Crystal record: TiPtPdZn (I-4m2)

TiPtPdZn was modelled from ScPtPdZn (I-4m2) by replacing Sc by Ti.

We optimised the atoms and lattice with plane-wave r2SCAN in our DFT code, keeping the symmetry. We then ran the hybrid HSE06 (our DFT code) on the result. For comparison we relaxed it with PBEsol (our DFT code) and the machine-learned potential PET-OMat-S.

Computing times, on virtual CPUs of a shared AMD EPYC server
Method | k-points | One run
r2SCAN (our DFT code) | 13×13×13 | 81 s on 1 CPU
PBEsol (our DFT code) | 13×13×13 | 55 s on 1 CPU
r2SCAN-L (VASP) | 13×13×13 | not given
revTPSS (VASP) | 13×13×13 | not given
HSE06 (our DFT code) | 11×11×11 | 61 s on 8 CPUs
HISS (our DFT code) | 11×11×11 | 43 s on 8 CPUs
PET-OMat-S | n/a | under 1 s on 1 CPU
PBEsol+DMFT (w2dynamics) | 16×16×16 | not given
One run is the wall time to compute the 4-atom cell from scratch, at fixed geometry with those k-points, plus any analysis of its bands, orbitals and charges, which differs between methods. DMFT's k-points and times are for primitive cells, which can have fewer atoms, and one run covers its bands and all the iterations of its loop.

The Fermi velocity is from interpolated bands, which at times puts it 10 to 20% too low. HSE06 tends to make a metal's bands too wide and its moments too large, so a GGA is often nearer to measurement. The density of states is a broadened average over interpolated bands, and can be 20% or more from the value at the Fermi level itself.

The crystal is tetragonal (I-4m2). Its primitive cell in extended XYZ format, in Å:
4
Lattice="-1.9858 1.9858 3.7011 1.9858 -1.9858 3.7011 1.9858 1.9858 -3.7011" pbc="T T T"
Ti 0 0 0
Zn 0 0 3.701
Pd 1.986 0 1.851
Pt 0 1.986 1.851

At 0 K, PBEsol finds no imaginary vibration in a supercell of 500 atoms.

Formation energy (eV/atom): r2SCAN gives −0.790, PBEsol gives −0.755, PET-OMat-S gives −0.739
Volume per atom (Å³): r2SCAN gives 14.59, PBEsol gives 14.33, PET-OMat-S gives 14.94
Bulk modulus (GPa): PBEsol gives 198, PET-OMat-S gives 177
Density of states at E_F (states/eV per atom): r2SCAN gives 0.45, HSE06 gives 0.11, PBEsol gives 0.62
Shear modulus (GPa): PBEsol gives 72, PET-OMat-S gives 68
Debye temperature from elasticity (K): PBEsol gives 337, PET-OMat-S gives 330
Highest phonon at Γ (cm⁻¹): PBEsol gives 250, PET-OMat-S gives 231
Mean Fermi velocity (10⁵ m/s): r2SCAN gives 1.9, PBEsol gives 1.7

It has no band gap in r2SCAN. It has none in HSE06 or HISS either. Dynamical mean-field theory (PBEsol+DMFT in w2dynamics; U = 3.7 eV and J = 0.57 eV on Ti d) describes the paramagnet at 600 K. Such results depend on U and J. The paramagnet is a Fermi liquid. It has a mass enhancement of 1.1 and no large unscreened d moment.